Crystal record: YRh2Al2 (I4/mmm)

This crystal was derived from YCo2Al2 (I4/mmm) by replacing Co by Rh.

Our DFT code relaxed the cell in r2SCAN, with our DFT code's soft PAW datasets, plane waves to 500 eV, Gaussian smearing of 0.1 eV. A copy was also relaxed with the hybrid HSE06 (our DFT code), PBEsol (our DFT code) and the machine-learned potential MACE-MPA-0.

Computing times, on virtual CPUs of a shared AMD EPYC server
Method | k-points | One run
r2SCAN (our DFT code) | 10×10×10 | 44 s on 1 CPU
r2SCAN (VASP) | 10×10×10 | not given
PBEsol (our DFT code) | 10×10×10 | 35 s on 1 CPU
mBEEF (VASP) | 10×10×10 | not given
r2SCAN+rVV10 (VASP) | 10×10×10 | not given
HSE06 (our DFT code) | 8×8×8 | 50 s on 4 CPUs
MACE-MPA-0 | n/a | under 1 s on 1 CPU
PBEsol+DMFT (w2dynamics) | 12×12×12 | not given
One run is the wall time to compute the 5-atom cell from scratch, at fixed geometry with those k-points, plus any analysis of its bands, orbitals and charges, which differs between methods. DMFT's k-points and times are for primitive cells, which can have fewer atoms, and one run covers its bands and all the iterations of its loop.

HSE06 tends to make a metal's bands too wide and its moments too large, so a GGA is often nearer to measurement. The density of states is a broadened average over interpolated bands, and can be 20% or more from the value at the Fermi level itself.

data_YRh2Al2
_symmetry_space_group_name_H-M 'I4/mmm'
_symmetry_Int_Tables_number 139
_cell_length_a 3.943
_cell_length_b 3.943
_cell_length_c 11.363
_cell_angle_alpha 90
_cell_angle_beta 90
_cell_angle_gamma 90
loop_
_atom_site_label
_atom_site_fract_x
_atom_site_fract_y
_atom_site_fract_z
Al1 0 0.5 0.25
Rh1 0 0 0.3836
Y1 0 0 0

Property | r2SCAN | HSE06 | PBEsol | MACE-MPA-0
Formation energy (eV/atom) | −0.923 | −1.033 | −0.832 | −0.863
Volume per atom (Å³) | 17.67 | 17.61 | 17.40 | 18.08
Bulk modulus (GPa) | 130 | 129 | 131 | 113
Density of states at E_F (states/eV per atom) | 0.47 | 0.44 | 0.50 | n/a
Shear modulus (GPa) | 28 | n/a | 27 | 25
Debye temperature from elasticity (K) | 269 | n/a | 264 | 252
Highest phonon at Γ (cm⁻¹) | n/a | 350 | 359 | 321

It has no band gap in r2SCAN. It has none in HSE06 either. Dynamical mean-field theory (PBEsol+DMFT in w2dynamics; U = 4.5 eV and J = 0.67 eV on Rh d) describes the paramagnet at 600 K. Such results depend on U and J. The paramagnet is a Fermi liquid. It has a mass enhancement of 1.0 and no large unscreened d moment.

At 0 K, PBEsol finds no imaginary vibration at the zone centre.